Relaxed structures: CaRh2GeP

One point defect at a time was put into CaRh2GeP: Ca vacancy; P-on-Ge antisite. The perfect cell has 25 atoms. Its lattice was held, and the atoms relaxed.

A neutral Ca vacancy in CaRh2GeP (I4mm), 25-atom cell, relaxed in r2SCAN:
{"group": "I4", "cell": {"a": 9.069, "c": 10.18}, "sites": [["Ca", "8c", 0.1009, 0.6969, 0.4996], ["Ge", "2a", 0, 0, 0.6221], ["Ge", "8c", 0.0986, 0.7061, 0.1219], ["P", "2a", 0, 0, 0.3772], ["P", "8c", 0.0991, 0.7016, 0.8732], ["Rh", "4b", 0, 0.5, 0.2577], ["Rh", "8c", 0.0997, 0.2003, 0.2622], ["Rh", "8c", 0.1002, 0.2006, 0.7576]]}

A neutral Ca vacancy in CaRh2GeP (I4mm), 25-atom cell, relaxed in PBEsol:
{"group": "I4", "cell": {"a": 9.01, "c": 10.121}, "sites": [["Ca", "8c", 0.1003, 0.697, 0.4998], ["Ge", "2a", 0, 0, 0.621], ["Ge", "8c", 0.0983, 0.7065, 0.1205], ["P", "2a", 0, 0, 0.3774], ["P", "8c", 0.0987, 0.7018, 0.8737], ["Rh", "4b", 0, 0.5, 0.258], ["Rh", "8c", 0.0998, 0.2003, 0.2628], ["Rh", "8c", 0.1004, 0.2006, 0.7577]]}

A neutral P-on-Ge antisite in CaRh2GeP (I4mm), 25-atom cell, relaxed in r2SCAN:
{"group": "I4", "cell": {"a": 9.069, "c": 10.18}, "sites": [["Ca", "2a", 0, 0, 0.5985], ["Ca", "8c", 0.0998, 0.7025, 0.1003], ["Ge", "8c", 0.0982, 0.7008, 0.722], ["P", "2a", 0, 0, 0.2235], ["P", "2a", 0, 0, 0.983], ["P", "8c", 0.0989, 0.7005, 0.4752], ["Rh", "4b", 0, 0.5, 0.3596], ["Rh", "8c", 0.098, 0.1953, 0.3535], ["Rh", "8c", 0.101, 0.1992, 0.861]]}

A neutral P-on-Ge antisite in CaRh2GeP (I4mm), 25-atom cell, relaxed in PBEsol:
{"group": "I4", "cell": {"a": 9.01, "c": 10.121}, "sites": [["Ca", "2a", 0, 0, 0.5983], ["Ca", "8c", 0.0998, 0.7023, 0.1004], ["Ge", "8c", 0.0979, 0.7012, 0.7206], ["P", "2a", 0, 0, 0.2226], ["P", "2a", 0, 0, 0.9845], ["P", "8c", 0.0988, 0.7008, 0.4754], ["Rh", "4b", 0, 0.5, 0.3598], ["Rh", "8c", 0.098, 0.1955, 0.3534], ["Rh", "8c", 0.1009, 0.199, 0.8619]]}
